Relaxed structures: Ba

In pure Ba, every Ba atom was replaced by K, Ga or Sr. Each began in the structure of Ba, and the atoms and the lattice relaxed within its symmetry.

Ba (P63/mmc), relaxed in r2SCAN-L (VASP):
{"group": "P6_3/mmc", "cell": {"a": 4.484, "c": 7.404}, "sites": [["Ba", "2c", "1/3", "2/3", 0.25]]}

Ba (P63/mmc), relaxed in HSE06 (VASP):
{"group": "P6_3/mmc", "cell": {"a": 4.565, "c": 7.543}, "sites": [["Ba", "2c", "1/3", "2/3", 0.25]]}

Ba (P63/mmc), relaxed in vdW-DF-cx (SIESTA):
{"group": "P6_3/mmc", "cell": {"a": 4.131, "c": 6.762}, "sites": [["Ba", "2c", "1/3", "2/3", 0.25]]}

K (P63/mmc), relaxed in PBEsol (VASP):
{"group": "P6_3/mmc", "cell": {"a": 4.606, "c": 7.714}, "sites": [["K", "2c", "1/3", "2/3", 0.25]]}

K (P63/mmc), relaxed in LDA (Quantum ESPRESSO):
{"group": "P6_3/mmc", "cell": {"a": 4.46, "c": 7.427}, "sites": [["K", "2c", "1/3", "2/3", 0.25]]}

K (P63/mmc), relaxed in r2SCAN (VASP):
{"group": "P6_3/mmc", "cell": {"a": 4.719, "c": 7.908}, "sites": [["K", "2c", "1/3", "2/3", 0.25]]}

K (P63/mmc), relaxed in r2SCAN-L (VASP):
{"group": "P6_3/mmc", "cell": {"a": 4.647, "c": 7.755}, "sites": [["K", "2c", "1/3", "2/3", 0.25]]}

K (P63/mmc), relaxed in vdW-DF-cx (SIESTA):
{"group": "P6_3/mmc", "cell": {"a": 4.428, "c": 7.434}, "sites": [["K", "2c", "1/3", "2/3", 0.25]]}

Ga (P63/mmc), unstable to distortion according to a learned potential, relaxed in PBEsol (VASP):
{"group": "P6_3/mmc", "cell": {"a": 2.875, "c": 5.0}, "sites": [["Ga", "2c", "1/3", "2/3", 0.25]]}

Ga (P63/mmc), unstable to distortion according to a learned potential, relaxed in LDA (Quantum ESPRESSO):
{"group": "P6_3/mmc", "cell": {"a": 2.835, "c": 4.942}, "sites": [["Ga", "2c", "1/3", "2/3", 0.25]]}

Ga (P63/mmc), unstable to distortion according to a learned potential, relaxed in r2SCAN-L (VASP):
{"group": "P6_3/mmc", "cell": {"a": 2.898, "c": 5.1}, "sites": [["Ga", "2c", "1/3", "2/3", 0.25]]}

Ga (P63/mmc), unstable to distortion according to a learned potential, relaxed in vdW-DF-cx (SIESTA):
{"group": "P6_3/mmc", "cell": {"a": 2.932, "c": 5.081}, "sites": [["Ga", "2c", "1/3", "2/3", 0.25]]}

Sr (P63/mmc), relaxed in r2SCAN-L (VASP):
{"group": "P6_3/mmc", "cell": {"a": 4.264, "c": 7.042}, "sites": [["Sr", "2c", "1/3", "2/3", 0.25]]}

Sr (P63/mmc), relaxed in HSE06 (VASP):
{"group": "P6_3/mmc", "cell": {"a": 4.297, "c": 7.181}, "sites": [["Sr", "2c", "1/3", "2/3", 0.25]]}

Sr (P63/mmc), relaxed in vdW-DF-cx (SIESTA):
{"group": "P6_3/mmc", "cell": {"a": 4.081, "c": 6.659}, "sites": [["Sr", "2c", "1/3", "2/3", 0.25]]}
